Relaxed structures: Li

In pure Li, every Li atom was replaced by Sc or Mn. Each began in the structure of Li, and the atoms and the lattice relaxed within its symmetry.

Li (Im-3m), relaxed in RPBE (SIESTA):
{"group": "Im-3m", "cell": {"a": 3.458}, "sites": [["Li", "2a", 0, 0, 0]]}

Sc (Im-3m), unstable to distortion according to a learned potential, relaxed in PBE (GPAW):
{"group": "Im-3m", "cell": {"a": 3.673}, "sites": [["Sc", "2a", 0, 0, 0]]}

Sc (Im-3m), unstable to distortion according to a learned potential, relaxed in RPBE (SIESTA):
{"group": "Im-3m", "cell": {"a": 3.716}, "sites": [["Sc", "2a", 0, 0, 0]]}
